Relaxed structures: TaWC

In TaWC, every Ta atom was replaced by Ti, V or Nb. Each began in the structure of TaWC, and the atoms and the lattice relaxed within its symmetry.

NbWC (P3m1), relaxed in PBE (GPAW):
{"group": "P3m1", "cell": {"a": 3.101, "c": 4.791}, "sites": [["C", "1a", 0, 0, 0.0064], ["Nb", "1b", "1/3", "2/3", 0.7463], ["W", "1c", "2/3", "1/3", 0.2474]]}

VWC (P3m1), held on the lattice of TaWC, relaxed in PBE (GPAW):
{"group": "P3m1", "cell": {"a": 3.1, "c": 4.782}, "sites": [["C", "1a", 0, 0, 0.9926], ["V", "1b", "1/3", "2/3", 0.7626], ["W", "1c", "2/3", "1/3", 0.2448]]}
